Relaxed structures: HfCu2In

In HfCu2In, every Cu atom was replaced by Rh, Ag or Au. Each began in the structure of HfCu2In, and the atoms and the lattice relaxed within its symmetry.

HfCu2In (Fm-3m), relaxed in PBEsol (VASP):
{"group": "Fm-3m", "cell": {"a": 6.311}, "sites": [["Cu", "8c", 0.25, 0.25, 0.25], ["Hf", "4b", 0, 0, 0.5], ["In", "4a", 0, 0, 0]]}

HfCu2In (Fm-3m), relaxed in LDA (GPAW):
{"group": "Fm-3m", "cell": {"a": 6.239}, "sites": [["Cu", "8c", 0.25, 0.25, 0.25], ["Hf", "4b", 0, 0, 0.5], ["In", "4a", 0, 0, 0]]}

HfRh2In (Fm-3m), unstable to distortion according to a learned potential, relaxed in PBEsol (VASP):
{"group": "Fm-3m", "cell": {"a": 6.398}, "sites": [["Hf", "4b", 0, 0, 0.5], ["In", "4a", 0, 0, 0], ["Rh", "8c", 0.25, 0.25, 0.25]]}

HfRh2In (Fm-3m), unstable to distortion according to a learned potential, relaxed in LDA (GPAW):
{"group": "Fm-3m", "cell": {"a": 6.357}, "sites": [["Hf", "4b", 0, 0, 0.5], ["In", "4a", 0, 0, 0], ["Rh", "8c", 0.25, 0.25, 0.25]]}

HfAg2In (Fm-3m), relaxed in LDA (GPAW):
{"group": "Fm-3m", "cell": {"a": 6.596}, "sites": [["Ag", "8c", 0.25, 0.25, 0.25], ["Hf", "4b", 0, 0, 0.5], ["In", "4a", 0, 0, 0]]}

HfAu2In (Fm-3m), relaxed in PBEsol (VASP):
{"group": "Fm-3m", "cell": {"a": 6.685}, "sites": [["Au", "8c", 0.25, 0.25, 0.25], ["Hf", "4b", 0, 0, 0.5], ["In", "4a", 0, 0, 0]]}

HfAu2In (Fm-3m), relaxed in LDA (GPAW):
{"group": "Fm-3m", "cell": {"a": 6.637}, "sites": [["Au", "8c", 0.25, 0.25, 0.25], ["Hf", "4b", 0, 0, 0.5], ["In", "4a", 0, 0, 0]]}

HfAg2In (Fm-3m), held on the lattice of HfCu2In, relaxed in PBEsol (VASP):
{"group": "Fm-3m", "cell": {"a": 6.311}, "sites": [["Ag", "8c", 0.25, 0.25, 0.25], ["Hf", "4b", 0, 0, 0.5], ["In", "4a", 0, 0, 0]]}

HfAg2In (Fm-3m), held on the lattice of HfCu2In, relaxed in LDA (GPAW):
{"group": "Fm-3m", "cell": {"a": 6.239}, "sites": [["Ag", "8c", 0.25, 0.25, 0.25], ["Hf", "4b", 0, 0, 0.5], ["In", "4a", 0, 0, 0]]}
